MnGeO4 (Cmmm)

The starting structure is that of MnO2 (P4_2/mnm), with half of the Mn replaced by Ge in one ordered arrangement.

We optimised the atoms and lattice with plane-wave PBE in VASP, keeping the symmetry. For comparison we relaxed it with the machine-learned potential MACE-MPA-0.

Computing times, on virtual CPUs of a shared server
Method | k-points | One run
PBE (VASP) | 6×6×6 | 3.2 min on 6 CPUs
MACE-MPA-0 | n/a | under 1 s on 1 CPU
One run is the wall time to compute the 12-atom cell from scratch, at fixed geometry with those k-points, plus any analysis of its bands, orbitals and charges, which differs between methods.

The formation energy's elemental references include antiferromagnetic fcc Mn. Bulk MnGeO4 was computed with one antiparallel order, which can lower its symmetry. At its relaxed geometry under PBE, the parallel order ends about 20 meV per magnetic atom higher, and no other order was tried.

Orthorhombic, Cmmm (No. 65), with a = 6.305 Å, b = 6.348 Å, c = 2.892 Å
O 4i (0, 0.308, 0), 4h (0.193, 0, 1/2)
Mn 2c (0, 1/2, 1/2)
Ge 2a (0, 0, 0)

Mn has 6 O at 1.89 to 1.93 Å; Ge has 6 O at 1.89 to 1.95 Å.

At 0 K, MACE-MPA-0 finds no imaginary vibration at the zone centre.

Property | PBE | MACE-MPA-0
Band gap (eV) | 0.48 | n/a
Formation energy (eV/atom) | −1.648 | n/a
Volume per atom (Å³) | 9.64 | 9.66
Bulk modulus (GPa) | n/a | 181
Harmonic-mean electron mass (m_e) | 0.438 | n/a
Harmonic-mean hole mass (m_e) | 1.62 | n/a

In PBE the gap is indirect; the valence edge is mainly O p and Mn d; the conduction edge is mainly Mn d.